Cubic RbRu2O6 from first principles

RbRu2O6 was built from KOs2O6 (Fd-3m) by replacing K by Rb, then replacing Os by Ru.

VASP relaxed the cell in PBEsol, with PBE PAW potentials (O, Rb_sv, Ru_pv), a 520 eV cutoff, Gaussian smearing of 0.1 eV. A copy was also relaxed with the machine-learned potential PET-OMat-S.

Computing times, on virtual CPUs of a shared server
Method | k-points | One run
PBEsol (VASP) | 6×6×6 | 80 s on 6 CPUs
PET-OMat-S | n/a | under 1 s on 1 CPU
One run is the wall time to compute the 18-atom cell from scratch, at fixed geometry with those k-points, plus any analysis of its bands, orbitals and charges, which differs between methods.

The density of states is a broadened average over interpolated bands, and can be 20% or more from the value at the Fermi level itself.

Method | Formation energy (eV/atom) | Volume per atom (Å³) | Bulk modulus (GPa) | Density of states within 0.4 eV of E_F (states/eV per atom)
PBEsol | −1.186 | 14.04 | n/a | 0.73
PET-OMat-S | n/a | 14.56 | 116 | n/a

It has no band gap in PBEsol, and the states at the Fermi level are mainly Ru d and O p.

At 0 K, PET-OMat-S finds no imaginary vibration at the zone centre.

The crystal is cubic (Fd-3m). Its primitive cell in extended XYZ format, in Å:
18
Lattice="-3.5485 -3.5485 5.0183 -3.5485 3.5485 5.0183 -7.097 0 0" pbc="T T T"
O -9.293 1.353 7.527
O -5.744 1.353 5.018
O -10.645 0 5.614
O -9.293 -1.353 7.527
O -11.998 1.353 7.527
O -10.645 0 9.441
O -11.998 -1.353 7.527
O -5.744 -1.353 5.018
O -8.45 1.353 5.018
O -8.45 -1.353 5.018
O -7.097 0 3.105
O -7.097 0 6.931
Rb 0 0 0
Rb -3.548 0 2.509
Ru -7.097 1.774 3.764
Ru -8.871 0 6.273
Ru -7.097 -1.774 3.764
Ru -5.323 0 6.273